Crystal record: HgZn3STe3 (Amm2)

The starting structure is that of ZnTe (F-43m), with 1/4 of the Te replaced by S and 1/4 of the Zn replaced by Hg in one ordered arrangement.

Our DFT code relaxed the cell in HSE06, with our DFT code's soft PAW datasets, plane waves to 420 eV, Gaussian smearing of 0.02 eV. A copy was also relaxed with r2SCAN (our DFT code) and the machine-learned potential SevenNet-0.

Computing times, on virtual CPUs of a shared AMD EPYC server
Method | k-points | One run
HSE06 (our DFT code) | 7×4×4 | 79 s on 4 CPUs
r2SCAN (our DFT code) | 7×4×4 | 85 s on 1 CPU
mBEEF (VASP) | 7×4×4 | not given
r2SCAN+rVV10 (our DFT code) | 7×4×4 | 72 s on 1 CPU
HISS (our DFT code) | 4×2×2 | 65 s on 1 CPU
SevenNet-0 | n/a | under 1 s on 1 CPU
One run is the wall time to compute the 8-atom cell from scratch, at fixed geometry with those k-points, plus any analysis of its bands, orbitals and charges, which differs between methods.

Spin-orbit coupling is left out of the properties listed below, though the crystal holds Hg and Te. The formation energy's elemental references include the S8 molecule.

Band gap (eV): HSE06 gives 0.97, r2SCAN gives 0.50
Formation energy (eV/atom): HSE06 gives −0.554, r2SCAN gives −0.512, SevenNet-0 gives −0.433
Volume per atom (Å³): HSE06 gives 28.11, r2SCAN gives 27.80, SevenNet-0 gives 28.96
Bulk modulus (GPa): SevenNet-0 gives 43
Harmonic-mean electron mass (m_e): r2SCAN gives 0.080

In HSE06 the gap is direct. Local-orbital PBEsol in the program CP2K disagrees on the band gap, giving 0.02 eV. PBEsol in our DFT code disagrees on the band gap, giving 0.12 eV.

At 0 K, PBEsol in our DFT code finds no imaginary vibration at the zone centre.

data_HgZn3STe3
_symmetry_space_group_name_H-M 'Amm2'
_symmetry_Int_Tables_number 38
_cell_length_a 4.314
_cell_length_b 8.581
_cell_length_c 12.148
_cell_angle_alpha 90
_cell_angle_beta 90
_cell_angle_gamma 90
loop_
_atom_site_label
_atom_site_fract_x
_atom_site_fract_y
_atom_site_fract_z
S1 0 0 0.8842
Zn1 0 0.2697 0.4926
Zn2 0.5 0 0.2537
Te1 0.5 0.2394 0.1198
Te2 0 0 0.3785
Hg1 0.5 0 0.7587